Relaxed structures: RuCo

In RuCo, every Ru atom was replaced by Fe, Pd, Ir or Pt. Each began in the structure of RuCo, and the atoms and the lattice relaxed within its symmetry.

FeCo (C2/m), held on the lattice of RuCo, spin-polarized, relaxed in PBE (VASP):
{"group": "C2/m", "cell": {"a": 9.362, "b": 2.647, "c": 4.464, "beta": 117.74}, "sites": [["Co", "4i", 0.1251, 0, 0.8753], ["Fe", "4i", 0.1235, 0.5, 0.3732]]}
